Relaxed structures: BeCdSe2

Films of BeCdSe2 with (110) faces were cut to different thicknesses. Each has the bulk's composition, and bare surfaces. Indices refer to the conventional cell of the ordered crystal (I-42d). The in-plane lattice was held at the bulk's, and all atoms relaxed.

The (110) surface of BeCdSe2 (I-42d), 4.0 Å film, relaxed in HSE06 (VASP):
8
Lattice="6.7515 0.0086 0 -1.9085 6.4762 0 0 0 15.4856" pbc="T T F"
Se 0.202 2.058 6.302
Se 2.805 5.786 6.831
Be 6.658 0.198 7.336
Cd 2.186 3.311 7.387
Be 3.282 0.193 8.149
Cd 5.562 3.316 8.098
Se -0.57 5.782 8.654
Se 3.578 2.062 9.183

The (110) surface of BeCdSe2 (I-42d), 4.0 Å film, relaxed in PBEsol (GPAW):
8
Lattice="6.7213 -0.0113 0 -1.9189 6.4415 0 0 0 15.4856" pbc="T T F"
Se 0.213 2.052 6.303
Se 2.765 5.731 6.801
Be 6.618 0.175 7.357
Cd 2.169 3.289 7.427
Be 3.257 0.181 8.129
Cd 5.529 3.284 8.058
Se -0.595 5.736 8.685
Se 3.574 2.046 9.182

The (110) surface of BeCdSe2 (I-42d), 4.0 Å film, relaxed in r2SCAN (VASP):
8
Lattice="6.7581 0.0143 0 -1.9048 6.4841 0 0 0 15.4856" pbc="T T F"
Se 0.208 2.062 6.295
Se 2.817 5.792 6.832
Be 6.668 0.203 7.334
Cd 2.179 3.323 7.406
Cd 5.558 3.33 8.079
Be 3.289 0.196 8.152
Se -0.562 5.784 8.654
Se 3.587 2.069 9.191

The (110) surface of BeCdSe2 (I-42d), 6.0 Å film, relaxed in HSE06 (VASP):
12
Lattice="6.7515 0.0086 0 -1.9085 6.4762 0 0 0 17.4963" pbc="T T F"
Se 0.1 2.209 6.392
Se 2.715 5.96 6.84
Be 6.639 0.232 7.145
Cd 2.294 3.41 7.069
Se -0.565 5.737 8.427
Cd -0.781 3.109 8.748
Be 1.597 6.384 8.748
Se 3.512 2.164 9.069
Cd 6.554 0.083 10.427
Be 2.176 3.287 10.351
Se 2.321 5.431 10.656
Se 0.332 2.52 11.105

The (110) surface of BeCdSe2 (I-42d), 6.0 Å film, relaxed in PBEsol (GPAW):
12
Lattice="6.7213 -0.0113 0 -1.9189 6.4415 0 0 0 17.4963" pbc="T T F"
Se 0.097 2.211 6.4
Se 2.671 5.918 6.826
Cd 2.258 3.399 7.14
Be 6.608 0.209 7.164
Se -0.572 5.679 8.427
Cd -0.759 3.071 8.748
Be 1.579 6.333 8.748
Se 3.515 2.14 9.069
Be 2.158 3.261 10.333
Cd 6.504 0.074 10.356
Se 2.287 5.404 10.67
Se 0.309 2.494 11.096

The (110) surface of BeCdSe2 (I-42d), 6.0 Å film, relaxed in r2SCAN (VASP):
12
Lattice="6.7581 0.0143 0 -1.9048 6.4841 0 0 0 17.4963" pbc="T T F"
Se 0.102 2.217 6.386
Se 2.722 5.969 6.83
Be 6.644 0.238 7.133
Cd 2.295 3.419 7.085
Se -0.561 5.739 8.416
Cd -0.775 3.109 8.748
Be 1.606 6.393 8.748
Se 3.522 2.172 9.081
Cd 6.558 0.092 10.412
Be 2.18 3.295 10.364
Se 2.33 5.443 10.667
Se 0.33 2.522 11.11

The (110) surface of BeCdSe2 (I-42d), 8.0 Å film, relaxed in HSE06 (VASP):
16
Lattice="6.7515 0.0086 0 -1.9085 6.4762 0 0 0 19.507" pbc="T T F"
Se 0.06 2.162 6.358
Se 2.683 5.938 6.784
Cd 2.21 3.405 7.095
Be 6.587 0.22 7.214
Se -0.617 5.757 8.528
Cd -0.886 3.106 8.632
Be 1.564 6.419 8.643
Se 3.441 2.165 9.047
Se 2.487 5.403 10.46
Be 2.519 3.181 10.864
Cd -1.841 6.344 10.875
Se 0.337 2.519 10.979
Be 5.633 3.458 12.293
Cd 3.164 0.167 12.412
Se 3.637 2.7 12.723
Se -0.894 5.4 13.148

The (110) surface of BeCdSe2 (I-42d), 8.0 Å film, relaxed in PBEsol (GPAW):
16
Lattice="6.7213 -0.0113 0 -1.9189 6.4415 0 0 0 19.507" pbc="T T F"
Se 0.053 2.162 6.376
Se 2.641 5.893 6.77
Cd 2.167 3.395 7.17
Be 6.55 0.2 7.252
Cd -0.875 3.078 8.638
Se -0.628 5.708 8.553
Be 1.546 6.369 8.643
Se 3.436 2.143 9.054
Se 2.477 5.363 10.453
Be 2.506 3.148 10.864
Cd -1.835 6.298 10.869
Se 0.331 2.487 10.954
Cd 3.126 0.175 12.337
Be 5.59 3.421 12.255
Se 3.6 2.672 12.737
Se -0.906 5.382 13.131

The (110) surface of BeCdSe2 (I-42d), 8.0 Å film, relaxed in r2SCAN (VASP):
16
Lattice="6.7581 0.0143 0 -1.9048 6.4841 0 0 0 19.507" pbc="T T F"
Se 0.061 2.171 6.354
Se 2.689 5.945 6.765
Cd 2.209 3.416 7.112
Be 6.59 0.226 7.203
Se -0.616 5.764 8.521
Cd -0.879 3.111 8.633
Be 1.574 6.428 8.631
Se 3.454 2.168 9.051
Se 2.502 5.41 10.456
Be 2.527 3.186 10.876
Cd -1.832 6.353 10.874
Se 0.336 2.522 10.986
Be 5.637 3.468 12.304
Cd 3.161 0.173 12.395
Se 3.642 2.703 12.742
Se -0.891 5.413 13.153
